Relaxed structures: LaCu2P2

The outermost plane of La on both faces of a (10-11) film of LaCu2P2 was replaced by Zr, Gd or Hf. The film has 20 atoms in its cell. They relaxed, at the in-plane lattice that an earlier step gave it.

A (10-11) film of LaCu2P2, about 12 Å thick (on the ordered crystal's own axes), relaxed in PBEsol:
20
Lattice="3.9299 0 0 -1.9649 7.4725 0 0 0 23.8967" pbc="T T F"
P 1.965 6.911 7.172
La 1.965 1.53 7.325
Cu 0 5.863 7.284
P 0 3.641 7.569
Cu 1.965 4.708 8.306
Cu 1.965 7.356 9.469
P 1.965 0.922 10.225
La 0 3.124 10.421
P 1.965 5.313 10.608
Cu 0 6.346 11.378
Cu 1.965 1.404 12.519
P 0 2.437 13.288
La 1.965 4.626 13.476
P 0 6.828 13.671
Cu 0 0.394 14.427
Cu 0 3.042 15.59
P 1.965 4.109 16.328
Cu 1.965 1.887 16.613
La 0 6.22 16.572
P 0 0.839 16.725

A (10-11) film of LaCu2P2, about 12 Å thick (on the ordered crystal's own axes), with Zr for the outermost La, relaxed in PBEsol:
20
Lattice="3.9299 0 0 -1.9649 7.4725 0 0 0 22.553" pbc="T T F"
P 1.965 6.77 6.801
P 0 3.097 6.867
Cu 0 5.584 6.874
Zr 1.965 1.118 7.17
Cu 1.965 4.168 7.522
Cu 1.965 7.332 9.056
P 1.965 0.9 9.727
La 0 3.018 9.804
P 1.965 5.134 9.784
Cu 0 6.162 10.521
Cu 1.965 1.588 12.032
La 1.965 4.732 12.749
P 0 2.616 12.769
P 0 6.85 12.826
Cu 0 0.418 13.497
Cu 0 3.582 15.031
Zr 0 6.632 15.383
Cu 1.965 2.166 15.679
P 1.965 4.653 15.686
P 0 0.98 15.752

A (10-11) film of LaCu2P2, about 12 Å thick (on the ordered crystal's own axes), with Gd for the outermost La, spin-polarized, relaxed in PBEsol:
20
Lattice="3.9299 0 0 -1.9649 7.4725 0 0 0 22.553" pbc="T T F"
Cu 0 5.517 6.814
P 1.965 6.614 6.836
Gd 1.965 1.133 6.95
P 0 3.181 6.859
Cu 1.965 4.207 7.516
Cu 1.965 7.331 9.063
P 1.965 0.859 9.785
La 0 2.986 9.786
P 1.965 5.131 9.767
Cu 0 6.117 10.535
Cu 1.965 1.633 12.018
P 0 2.619 12.786
La 1.965 4.764 12.767
P 0 6.891 12.768
Cu 0 0.419 13.49
Cu 0 3.543 15.037
Gd 0 6.617 15.603
P 0 1.136 15.717
Cu 1.965 2.233 15.739
P 1.965 4.569 15.694

A (10-11) film of LaCu2P2, about 12 Å thick (on the ordered crystal's own axes), with Hf for the outermost La, relaxed in PBEsol:
20
Lattice="3.9299 0 0 -1.9649 7.4725 0 0 0 22.553" pbc="T T F"
P 1.965 6.799 6.8
P 0 3.051 6.871
Cu 0 5.588 6.896
Hf 1.965 1.112 7.211
Cu 1.965 4.141 7.525
Cu 1.965 7.32 9.073
P 1.965 0.892 9.743
La 0 3.005 9.812
P 1.965 5.115 9.772
Cu 0 6.146 10.501
Cu 1.965 1.604 12.052
La 1.965 4.745 12.741
P 0 2.635 12.781
P 0 6.858 12.81
Cu 0 0.43 13.48
Cu 0 3.609 15.028
Hf 0 6.639 15.342
Cu 1.965 2.162 15.657
P 1.965 4.699 15.682
P 0 0.951 15.753
